Relaxed structures: TaNb3N4

One point defect at a time was put into TaNb3N4: N vacancy (next to 4 Nb and 2 Ta); Nb vacancy (site 2 of 3). The perfect cell has 24 atoms. Its lattice was held, and the atoms relaxed.

A neutral N vacancy (next to 4 Nb and 2 Ta) in TaNb3N4 (Cm), 24-atom cell, relaxed in r2SCAN (VASP):
23
Lattice="-3.849 -4.4255 0 3.849 -4.4255 0 -0.9131 0 7.6441" pbc="T T T"
Ta 2.201 -5.911 0.339
Ta -1.646 -4.425 0.316
Ta 2.201 -2.94 0.339
N 0.56 -7.386 0.631
N 0.561 -4.425 0.638
N 0.56 -1.465 0.631
Nb 0.052 -5.898 2.232
Nb -3.8 -4.425 2.227
Nb 0.052 -2.953 2.232
N -1.592 -4.425 2.537
N 2.256 -2.942 2.535
N -1.593 -1.484 2.534
Nb -2.097 -5.904 4.144
Nb 1.755 -4.425 4.122
Nb -2.097 -2.947 4.144
N 0.123 -5.89 4.458
N -3.736 -4.425 4.451
N 0.123 -2.961 4.458
Nb -0.39 -7.36 6.044
Nb -0.407 -4.425 6.048
Nb -0.39 -1.491 6.044
N -2.044 -5.914 6.388
N -2.044 -2.937 6.388

A neutral N vacancy (next to 4 Nb and 2 Ta) in TaNb3N4 (Cm), 24-atom cell, relaxed in PBEsol (VASP):
23
Lattice="-3.8245 -4.398 -0.0003 3.8245 -4.398 0.0003 -0.9069 0 7.5954" pbc="T T T"
Ta 2.187 -5.871 0.333
Ta -1.634 -4.398 0.314
Ta 2.187 -2.925 0.333
N 0.557 -7.341 0.629
N 0.559 -4.398 0.632
N 0.557 -1.455 0.629
Nb 0.053 -5.862 2.218
Nb -3.776 -4.398 2.213
Nb 0.053 -2.934 2.218
N -1.582 -7.322 2.521
N -1.582 -4.398 2.525
N -1.582 -1.474 2.521
Nb -2.082 -5.867 4.118
Nb 1.745 -4.398 4.099
Nb -2.082 -2.929 4.118
N 0.121 -5.856 4.431
N -3.715 -4.398 4.425
N 0.121 -2.94 4.431
Nb -0.39 -7.318 6.005
Nb -0.404 -4.398 6.009
Nb -0.39 -1.478 6.005
N -2.031 -5.876 6.341
N -2.031 -2.92 6.341

A neutral Nb vacancy (site 2 of 3) in TaNb3N4 (Cm), 24-atom cell, relaxed in r2SCAN (VASP):
23
Lattice="-3.849 -4.4255 0 3.849 -4.4255 0 -0.9131 0 7.6441" pbc="T T T"
Ta 2.218 -5.91 0.328
Ta -1.636 -4.425 0.325
Ta 2.218 -2.941 0.328
N 0.558 -7.377 0.646
N 0.574 -4.425 0.62
N 0.558 -1.474 0.646
Nb 0.06 -5.907 2.252
Nb -3.887 -4.425 2.322
Nb 0.06 -2.944 2.252
N -1.579 -7.279 2.455
N -1.579 -1.571 2.455
N -1.595 -4.425 2.56
Nb -2.122 -5.932 4.125
Nb -2.122 -2.919 4.125
N 0.013 -6.025 4.452
N -3.603 -4.425 4.502
N 0.013 -2.826 4.452
Nb -0.407 -7.421 6.044
Nb -0.313 -4.425 5.953
Nb -0.407 -1.43 6.044
N -2.027 -5.906 6.374
N -2.027 -2.944 6.374
N 1.845 -4.425 6.491

A neutral Nb vacancy (site 2 of 3) in TaNb3N4 (Cm), 24-atom cell, relaxed in PBEsol (VASP):
23
Lattice="-3.8245 -4.398 -0.0003 3.8245 -4.398 0.0003 -0.9069 0 7.5954" pbc="T T T"
Ta 2.203 -5.876 0.325
Ta -1.628 -4.398 0.321
Ta 2.203 -2.92 0.325
N 0.552 -7.333 0.644
N 0.568 -4.398 0.613
N 0.552 -1.463 0.644
Nb 0.063 -5.864 2.24
Nb 0.063 -2.932 2.24
Nb -3.86 -4.398 2.307
N -1.569 -7.231 2.443
N -1.569 -1.565 2.443
N -1.59 -4.398 2.542
Nb -2.105 -5.9 4.101
Nb -2.105 -2.896 4.101
N 0.016 -5.986 4.422
N 0.016 -2.81 4.422
N -3.579 -4.398 4.474
Nb -0.311 -4.398 5.917
Nb -0.408 -7.375 6
Nb -0.408 -1.421 6
N -2.011 -5.865 6.332
N -2.011 -2.931 6.332
N 1.835 -4.398 6.449
